Nb3S2O2 (Pm)

The starting structure is that of Nb3S4 (P6_3/m), with half of the S replaced by O in one ordered arrangement.

Method
We optimised the atoms and lattice with plane-wave PBE in Quantum ESPRESSO, keeping the symmetry. For comparison we relaxed it with the machine-learned potential MACE-MPA-0.

Computing times, on virtual CPUs of a shared server
Method | k-points | One run
PBE (Quantum ESPRESSO) | 4×10×4 | 2.8 min on 16 CPUs
r2SCAN (VASP) | 4×10×4 | not given
MACE-MPA-0 | n/a | under 1 s on 1 CPU
One run is the wall time to compute the 14-atom cell from scratch, at fixed geometry with those k-points, plus any analysis of its bands, orbitals and charges, which differs between methods.

The density of states is a broadened average over interpolated bands, and can be 20% or more from the value at the Fermi level itself. The formation energy's elemental references include the S8 molecule.

Structure
The crystal is monoclinic (Pm). Its primitive cell in extended XYZ format, in Å:
14
Lattice="9.8742 0 -0.0769 0 3.165 0 -5.0041 0 7.6206" pbc="T T T"
O 6.34 1.583 0.389
O 2.426 0 5.429
O -3.013 1.583 4.725
O -0.029 1.583 5.094
S -1.032 0 2.227
S 1.977 1.583 2.138
S -1.857 0 7.127
S 4.894 0 2.896
Nb 1.105 0 3.736
Nb 7.02 1.583 2.543
Nb 4.222 1.583 0.983
Nb 0.588 0 6.77
Nb -1.7 0 4.633
Nb 3.275 1.583 4.193

Properties
Method | Formation energy (eV/atom) | Density of states within 0.4 eV of E_F (states/eV per atom)
PBE | −1.500 | 0.41
MACE-MPA-0 | −1.507 | n/a

Stability
At 0 K, MACE-MPA-0 finds it unstable, with imaginary vibration at the zone centre (down to 101i cm⁻¹).